Computed properties of Ag2CdSnSe2Te2 (Ama2)

This crystal was modelled from Ag2CdSnSe2Te2 (Fmm2) by rearranging the Ag and Sn atoms into a pattern of space group Ama2.

Method
We optimised the atoms and lattice with plane-wave r2SCAN in VASP, keeping the symmetry. For comparison we relaxed it with PBEsol (VASP) and the machine-learned potential PET-OMat-S.

Computing times, on virtual CPUs of a shared Intel Xeon server
Method | k-points | One run
r2SCAN (VASP) | 5×5×4 | 3.8 min on 8 CPUs
PBEsol (VASP) | 5×5×4 | 2.9 min on 6 CPUs
OFR2 (VASP) | 5×5×4 | 4.2 min on 4 CPUs
PET-OMat-S | n/a | under 1 s on 1 CPU
One run is the wall time to compute the 16-atom cell from scratch, at fixed geometry with those k-points, plus any analysis of its bands, orbitals and charges, which differs between methods.

The density of states is a broadened average over interpolated bands, and can be 20% or more from the value at the Fermi level itself.

Structure
The crystal is orthorhombic, Ama2 (No. 40), with a = 8.860 Å, b = 8.891 Å, c = 12.694 Å. Its sites are Se 8c (0.002, 0.244, 0.8631); Ag 4a (0, 0, 0.2486), 4b (1/4, 0.271, 0.4765); Sn 4a (0, 0, 0.7518); Cd 4b (1/4, 0.211, 0.9845); Te 4b (3/4, 0.014, 0.1277), 4b (1/4, 0.001, 0.6051).

Stability
At 0 K, PET-OMat-S finds no imaginary vibration at the zone centre. In r2SCAN another ordering, of space group C2, lies 81 meV/atom lower.

Properties
Method | Formation energy (eV/atom) | Volume per atom (Å³) | Bulk modulus (GPa) | Density of states within 0.4 eV of E_F (states/eV per atom)
r2SCAN | −0.254 | 31.25 | n/a | 0.34
PBEsol | −0.152 | 30.15 | n/a | 0.39
PET-OMat-S | −0.229 | 32.18 | 36 | n/a

It has no band gap in r2SCAN.